Relaxed structures: Ca3Pd2

One point defect at a time was put into Ca3Pd2: Ca vacancy (6-fold site); Pd vacancy; B interstitial. The perfect cell has 30 atoms. Its lattice was held, and the atoms relaxed.

Ca3Pd2 (P4/mbm), relaxed in PBEsol:
{"group": "P4/mbm", "cell": {"a": 7.709, "c": 4.1}, "sites": [["Ca", "2a", 0, 0, 0], ["Ca", "4h", 0.1606, 0.6606, 0.5], ["Pd", "4g", 0.1284, 0.3716, 0]]}

A neutral Ca vacancy (6-fold site) in Ca3Pd2 (P4/mbm), 30-atom cell, relaxed in r2SCAN:
{"group": "Amm2", "cell": {"a": 12.478, "b": 11.01, "c": 11.01}, "sites": [["Ca", "2a", 0, 0, 0.3625], ["Ca", "4c", 0.3297, 0, 0.3341], ["Ca", "4c", 0.3371, 0, 0.656], ["Ca", "4d", 0, 0.1571, 0.0026], ["Ca", "4e", 0.5, 0.2498, 0.2507], ["Ca", "8f", 0.1588, 0.2321, 0.7455], ["Ca", "8f", 0.3322, 0.1609, 0.0012], ["Pd", "2b", 0.5, 0, 0.128], ["Pd", "2b", 0.5, 0, 0.8706], ["Pd", "4c", 0.1593, 0, 0.1389], ["Pd", "4c", 0.1755, 0, 0.8848], ["Pd", "4e", 0.5, 0.1284, 0.4977], ["Pd", "8f", 0.1739, 0.1325, 0.4905]]}

A neutral Ca vacancy (6-fold site) in Ca3Pd2 (P4/mbm), 30-atom cell, relaxed in PBEsol:
{"group": "Amm2", "cell": {"a": 12.299, "b": 10.903, "c": 10.903}, "sites": [["Ca", "2a", 0, 0, 0.362], ["Ca", "4c", 0.3305, 0, 0.3342], ["Ca", "4c", 0.3365, 0, 0.6565], ["Ca", "4d", 0, 0.1576, 0.002], ["Ca", "4e", 0.5, 0.2499, 0.7508], ["Ca", "8f", 0.1584, 0.233, 0.7454], ["Ca", "8f", 0.3322, 0.1607, 0.0014], ["Pd", "2b", 0.5, 0, 0.1283], ["Pd", "2b", 0.5, 0, 0.8706], ["Pd", "4c", 0.159, 0, 0.1387], ["Pd", "4c", 0.1748, 0, 0.8837], ["Pd", "4e", 0.5, 0.1286, 0.4981], ["Pd", "8f", 0.1741, 0.1321, 0.4907]]}

A neutral Pd vacancy in Ca3Pd2 (P4/mbm), 30-atom cell, relaxed in r2SCAN:
{"group": "Amm2", "cell": {"a": 12.478, "b": 11.01, "c": 11.01}, "sites": [["Ca", "2b", 0.5, 0, 0.3381], ["Ca", "2b", 0.5, 0, 0.6606], ["Ca", "4c", 0.1679, 0, 0.3388], ["Ca", "4c", 0.1735, 0, 0.6533], ["Ca", "4d", 0, 0.2445, 0.2477], ["Ca", "4e", 0.5, 0.1592, 0.0007], ["Ca", "8f", 0.1684, 0.1621, 0.0022], ["Ca", "8f", 0.3335, 0.2494, 0.7509], ["Pd", "2a", 0, 0, 0.1341], ["Pd", "4c", 0.3286, 0, 0.8707], ["Pd", "4c", 0.3326, 0, 0.1286], ["Pd", "4d", 0, 0.1291, 0.5038], ["Pd", "8f", 0.3356, 0.1293, 0.4989]]}

A neutral Pd vacancy in Ca3Pd2 (P4/mbm), 30-atom cell, relaxed in PBEsol:
{"group": "Amm2", "cell": {"a": 12.299, "b": 10.903, "c": 10.903}, "sites": [["Ca", "2b", 0.5, 0, 0.3381], ["Ca", "2b", 0.5, 0, 0.6606], ["Ca", "4c", 0.1678, 0, 0.339], ["Ca", "4c", 0.1731, 0, 0.6539], ["Ca", "4d", 0, 0.2446, 0.2478], ["Ca", "4e", 0.5, 0.1593, 0.0005], ["Ca", "8f", 0.1682, 0.1622, 0.0021], ["Ca", "8f", 0.3335, 0.2496, 0.7507], ["Pd", "2a", 0, 0, 0.1342], ["Pd", "4c", 0.3289, 0, 0.8705], ["Pd", "4c", 0.3323, 0, 0.1286], ["Pd", "4d", 0, 0.1293, 0.5036], ["Pd", "8f", 0.3353, 0.1294, 0.499]]}

A neutral B interstitial in Ca3Pd2 (P4/mbm), 30-atom cell, relaxed in r2SCAN:
31
Lattice="7.7853 0 0 0 7.7853 0 0 0 12.4777" pbc="T T T"
Ca 7.621 0.119 0.034
Ca 3.93 3.811 0.036
Pd 4.8 0.991 0.129
Ca 2.429 1.265 2.08
B 5.08 1.279 2.08
Ca 6.858 3.048 2.08
Ca 1.343 5.32 2.08
Ca 5.075 6.409 2.08
Pd 4.8 0.991 4.031
Ca 7.621 0.119 4.126
Ca 3.93 3.811 4.123
Pd 1.046 2.998 4.241
Pd 6.809 5.022 4.241
Pd 2.826 6.801 4.203
Ca 2.565 1.274 6.271
Ca 6.534 2.725 6.287
Ca 1.247 5.222 6.264
Ca 5.084 6.54 6.271
Ca 7.706 0.043 8.318
Pd 4.865 1.055 8.318
Pd 0.977 2.934 8.318
Ca 3.853 3.896 8.318
Pd 6.744 4.953 8.318
Pd 2.843 6.818 8.318
Ca 6.534 2.725 10.35
Ca 2.565 1.274 10.366
Ca 1.247 5.222 10.373
Ca 5.084 6.54 10.366
Pd 1.046 2.998 12.395
Pd 6.809 5.022 12.396
Pd 2.826 6.801 12.434
